Tetragonal PdAgZn2 from first principles

This crystal was modelled from PdCdZn2 (P4/mmm; itself made from CuZn by substitution) by replacing Cd by Ag.

PBEsol: plane-wave DFT (VASP), gave the structure
MACE-MPA-0: machine-learned potential, relaxed for itself

Computing times, on virtual CPUs of a shared server
Method | k-points | One run
PBEsol (VASP) | 13×13×7 | 2.1 min on 1 CPU
MACE-MPA-0 | n/a | under 1 s on 1 CPU
One run is the wall time to compute the 4-atom cell from scratch, at fixed geometry with those k-points, plus any analysis of its bands, orbitals and charges, which differs between methods.

The cell's proportions changed by 23% as it relaxed. The density of states is a broadened average over interpolated bands, and can be 20% or more from the value at the Fermi level itself. The Fermi velocity is from interpolated bands, which at times puts it 10 to 20% too low.

The crystal is tetragonal (P4/mmm). Its primitive cell in extended XYZ format, in Å:
4
Lattice="2.8938 0 0 0 2.8938 0 0 0 6.9305" pbc="T T T"
Zn 1.447 1.447 1.831
Zn 1.447 1.447 5.1
Pd 0 0 3.465
Ag 0 0 0

Property | PBEsol | MACE-MPA-0
Formation energy (eV/atom) | −0.302 | −0.299
Volume per atom (Å³) | 14.51 | 15.33
Bulk modulus (GPa) | n/a | 96
Density of states at E_F (states/eV per atom) | 0.34 | n/a
Mean Fermi velocity (10⁵ m/s) | 8.3 | n/a

It has no band gap in PBEsol.

At 0 K, MACE-MPA-0 finds a vibration that is very soft or unstable.